Orthorhombic Sc2Ru4BCSi2 from first principles

Sc2Ru4BCSi2 was built from ScCo2BSi (I4mm) by replacing 50% of the B by C in an ordered pattern, then replacing Co by Ru.

Method
The geometry is from r2SCAN (500 eV cutoff) under symmetry constraints. Values from the hybrid HSE06, PBEsol and the machine-learned potential PET-OMat-S follow a separate relaxation.

Computing times, on virtual CPUs of a shared AMD EPYC server
Method | k-points | One run
r2SCAN | 7×7×7 | 96 s on 1 CPU
PBEsol | 7×7×7 | 63 s on 1 CPU
r2SCAN (second run) | 7×7×7 | 68 s on 1 CPU
HSE06 | 7×7×7 | 72 s on 6 CPUs
PET-OMat-S | n/a | under 1 s on 1 CPU
PBEsol+DMFT (w2dynamics) | 8×8×6 | not given
One run is the wall time to compute the 10-atom cell from scratch, at fixed geometry with those k-points, plus any analysis of its bands, orbitals and charges, which differs between methods. DMFT's k-points and times are for primitive cells, which can have fewer atoms, and one run covers its bands and all the iterations of its loop.

The formation energy's elemental references include diamond-cubic C. HSE06 tends to make a metal's bands too wide and its moments too large, so a GGA is often nearer to measurement. The density of states is a broadened average over interpolated bands, and can be 20% or more from the value at the Fermi level itself.

Properties
Property | r2SCAN | HSE06 | PBEsol | PET-OMat-S
Formation energy (eV/atom) | −0.602 | −0.701 | −0.573 | −0.526
Volume per atom (Å³) | 13.27 | 13.09 | 13.07 | 13.53
Bulk modulus (GPa) | n/a | n/a | 212 | 192
Density of states at E_F (states/eV per atom) | 0.31 | 0.23 | 0.36 | n/a
Shear modulus (GPa) | n/a | n/a | 61 | 62
Debye temperature from elasticity (K) | n/a | n/a | 412 | 417
Highest phonon at Γ (cm⁻¹) | 604 | 635 | 596 | 537

It has no band gap in r2SCAN, and the states at the Fermi level are mainly Ru d and Sc d. It has none in HSE06 either. Dynamical mean-field theory (PBEsol+DMFT in w2dynamics; U = 4.7 eV and J = 0.62 eV on Ru d) describes the paramagnet at 600 K. Such results depend on U and J. The paramagnet is a Fermi liquid. It has a mass enhancement of 1.1 and no large unscreened d moment.

Stability
At 0 K, r2SCAN finds no imaginary vibration at the zone centre.

Structure
The crystal is orthorhombic, Amm2 (No. 38), with a = 5.698 Å, b = 5.694 Å, c = 8.179 Å. Its sites are C 2b (1/2, 0, 0.867); B 2a (0, 0, 0.360); Si 2a (0, 0, 0.617), 2b (1/2, 0, 0.111); Sc 2a (0, 0, 0.024), 2b (1/2, 0, 0.522); Ru 8f (0.254, 0.252, 0.269).